Cd6ZnHg3Se2Te8 (C2)

Cd6ZnHg3Se2Te8 was built from Cd3Hg2SeTe4 (I-4m2; itself made from CdTe by substitution) by replacing 25% of the Hg by Zn in an ordered pattern.

Method
VASP relaxed the cell in r2SCAN, with PBE PAW potentials (Zn, Se, Cd, Te, Hg), a 450 eV cutoff, Gaussian smearing of 0.02 eV. A copy was also relaxed with PBE (VASP).

Computing times, on virtual CPUs of a shared server
Method | k-points | One run
r2SCAN (VASP) | 3×3×3 | not given
r2SCAN (GPAW) | 3×3×3 | 75 min on 8 CPUs
PBE (VASP) | 3×3×3 | not given
One run is the wall time to compute the 20-atom cell from scratch, at fixed geometry with those k-points, plus any analysis of its bands, orbitals and charges, which differs between methods.

Spin-orbit coupling is left out of the properties listed below, though the crystal holds Hg and Te.

Structure
data_Cd6ZnHg3Se2Te8
_symmetry_space_group_name_H-M 'C2'
_symmetry_Int_Tables_number 5
_cell_length_a 6.448
_cell_length_b 32.025
_cell_length_c 6.447
_cell_angle_alpha 90
_cell_angle_beta 90.01
_cell_angle_gamma 90
loop_
_atom_site_label
_atom_site_fract_x
_atom_site_fract_y
_atom_site_fract_z
Se1 0.2514 0.7517 0.2477
Cd1 0 0.9974 0
Cd2 0 0.4975 0.5
Cd3 0 0.7074 0.5
Cd4 0 0.2061 0
Cd5 0 0.7968 0
Cd6 0 0.2965 0.5
Te1 0.2453 0.5497 0.2449
Te2 0.2471 0.1548 0.2552
Te3 0.2619 0.3486 0.2624
Te4 0.2627 0.4452 0.7371
Zn1 0 0.8967 0.5
Hg1 0 0.397 0
Hg2 0 0.6048 0
Hg3 0 0.0998 0.5

Properties
Property | r2SCAN | PBE
Band gap (eV) | 0.51 | 0.03
Formation energy (eV/atom) | −0.478 | −0.391
Volume per atom (Å³) | 33.28 | 34.35

In r2SCAN the gap is direct in this ordered cell; the valence edge is mainly Te p; the conduction edge is mainly Te s, Cd s and Hg s. Local-orbital PBEsol in the program SIESTA disagrees on the formation energy, giving −0.261 eV/atom.

Stability
At 0 K, the machine-learned potential SevenNet-0 finds no imaginary vibration in a supercell of 80 atoms.